Relaxed structures from a DFT study of interstitial Ta in GaP (F-43m)

They can include metastable forms and reference structures, such as a clean host or a free molecule. Learned potentials proposed many of the starting structures, and made any amorphous part.

A periodic cell (Ga27P27Ta, charge +5), relaxed in DD-RSH-CAM:
55
Lattice="-8.178 0 8.178 0 8.178 8.178 -8.178 8.178 0" pbc="T T T"
Ga -0.116 0.112 0.118
Ga -2.618 2.615 0.11
Ga -5.443 5.462 0.246
Ga -2.609 0.112 2.613
Ga -0.109 2.612 2.618
Ga -5.441 2.752 2.755
Ga -2.756 5.433 2.757
Ga -8.149 5.455 2.762
Ga -5.465 8.146 2.763
P -4.098 4.092 4.102
P -6.801 6.794 4.105
P -9.536 9.535 4.152
Ga -5.452 0.25 5.448
Ga -2.754 2.752 5.446
Ga -0.245 5.463 5.441
Ga -8.146 8.141 5.442
Ga -8.156 2.753 5.467
Ga -5.451 5.442 5.455
Ga -10.662 5.468 5.467
Ga -2.76 8.148 5.466
Ga -5.459 10.662 5.458
P -6.805 4.091 6.807
P -4.099 6.795 6.804
P -9.569 12.236 6.846
P -9.505 6.859 6.87
P -6.853 9.503 6.856
P -12.23 9.571 6.86
Ga -5.436 8.144 8.147
Ga -5.466 2.753 8.157
Ga -8.15 5.428 8.151
Ga -2.759 5.455 8.151
Ga -10.89 8.201 8.199
Ga -8.183 10.906 8.183
P -9.543 4.135 9.545
P -6.869 6.864 9.504
P -14.936 9.532 9.55
P -4.143 9.535 9.54
P -9.547 9.57 9.541
P -12.244 12.238 9.52
P -9.54 14.923 9.544
P -12.222 6.858 9.579
P -6.844 12.234 9.572
Ga -5.47 5.47 10.661
Ga -8.203 8.205 10.885
Ga -10.905 10.907 10.904
P -9.578 6.861 12.22
P -12.236 9.511 12.237
P -6.861 9.573 12.226
P -9.518 12.236 12.244
P -14.988 12.25 12.276
P -12.266 14.975 12.273
Ta -13.629 13.619 13.635
P -9.546 9.534 14.939
P -12.268 12.25 14.991
P -14.991 14.977 14.994

A periodic cell (Ga27P27Ta, charge +3, atomic moments summing to 1.1 μB), relaxed in DD-RSH-CAM:
55
Lattice="-8.178 0 8.178 0 8.178 8.178 -8.178 8.178 0" pbc="T T T"
Ga -0.082 0.136 0.08
Ga -2.676 2.698 0.058
Ga -5.517 5.486 0.191
Ga -2.647 0.138 2.651
Ga -0.056 2.7 2.667
Ga -8.17 5.46 2.738
Ga -5.463 8.154 2.745
Ga -5.449 2.732 2.759
Ga -2.747 5.443 2.751
P -4.098 4.092 4.099
P -6.809 6.799 4.095
P -9.516 9.566 4.134
Ga -2.756 2.734 5.45
Ga -10.717 5.484 5.397
Ga -8.16 8.15 5.442
Ga -5.459 0.117 5.461
Ga -8.154 2.733 5.459
Ga -5.453 5.448 5.456
Ga -0.191 5.478 5.515
Ga -2.743 8.154 5.465
Ga -5.461 10.699 5.454
P -6.807 4.086 6.809
P -9.52 6.832 6.84
P -4.092 6.8 6.812
P -12.249 9.531 6.836
P -6.842 9.496 6.848
P -9.578 12.222 6.854
Ga -5.457 2.731 8.152
Ga -8.157 5.437 8.156
Ga -2.74 5.46 8.175
Ga -5.44 8.147 8.165
Ga -10.9 8.173 8.186
Ga -8.183 10.887 8.187
P -9.544 4.131 9.542
P -6.842 6.83 9.524
P -9.542 9.531 9.54
P -4.132 9.562 9.523
P -12.238 12.221 9.515
P -9.542 14.983 9.545
P -12.247 6.83 9.564
P -14.952 9.561 9.565
P -6.846 12.223 9.578
Ga -5.388 5.491 10.719
Ga -8.185 8.177 10.9
Ga -10.898 10.884 10.9
P -9.559 6.833 12.249
P -12.243 9.503 12.245
P -9.51 12.225 12.238
P -12.189 14.993 12.197
P -6.836 9.532 12.254
P -14.979 12.241 12.286
Ta -13.632 13.644 13.633
P -9.566 9.565 14.956
P -12.281 12.246 14.973
P -15.075 14.986 15.075

A periodic cell (Ga27P27Ta, charge +3, atomic moments summing to 1.1 μB), relaxed in HSE06:
55
Lattice="-8.178 0 8.178 0 8.178 8.178 -8.178 8.178 0" pbc="T T T"
Ga -0.089 0.139 0.087
Ga -2.672 2.692 0.067
Ga -5.515 5.489 0.184
Ga -2.641 0.139 2.646
Ga -5.448 2.734 2.748
Ga -0.062 2.696 2.661
Ga -2.748 5.435 2.748
Ga -8.171 5.461 2.734
Ga -5.465 8.154 2.745
P -4.096 4.081 4.102
P -6.816 6.802 4.097
P -9.515 9.564 4.126
Ga -10.726 5.479 5.399
Ga -8.163 8.159 5.446
Ga -5.454 10.704 5.448
Ga -5.455 0.116 5.456
Ga -8.161 2.735 5.461
Ga -2.744 2.732 5.451
Ga -5.452 5.449 5.453
Ga -0.184 5.484 5.512
Ga -2.744 8.155 5.469
P -6.806 4.085 6.809
P -9.52 6.827 6.834
P -4.094 6.8 6.819
P -12.255 9.539 6.832
P -6.838 9.509 6.842
P -9.567 12.23 6.849
Ga -5.46 2.734 8.162
Ga -8.159 5.437 8.16
Ga -2.732 5.46 8.174
Ga -10.904 8.171 8.179
Ga -5.443 8.158 8.165
Ga -8.189 10.884 8.19
P -9.544 4.126 9.54
P -6.833 6.827 9.521
P -9.545 9.521 9.548
P -4.125 9.558 9.524
P -12.238 12.233 9.516
P -9.542 14.984 9.546
P -12.248 6.829 9.565
P -14.959 9.558 9.567
P -6.846 12.231 9.569
Ga -5.391 5.487 10.727
Ga -8.179 8.171 10.906
Ga -10.899 10.889 10.9
P -9.566 6.829 12.25
P -12.241 9.501 12.244
P -9.513 12.233 12.239
P -12.182 14.99 12.188
P -6.831 9.542 12.256
P -14.988 12.227 12.285
Ta -13.632 13.638 13.635
P -9.568 9.564 14.962
P -12.277 12.232 14.983
P -15.079 14.992 15.08
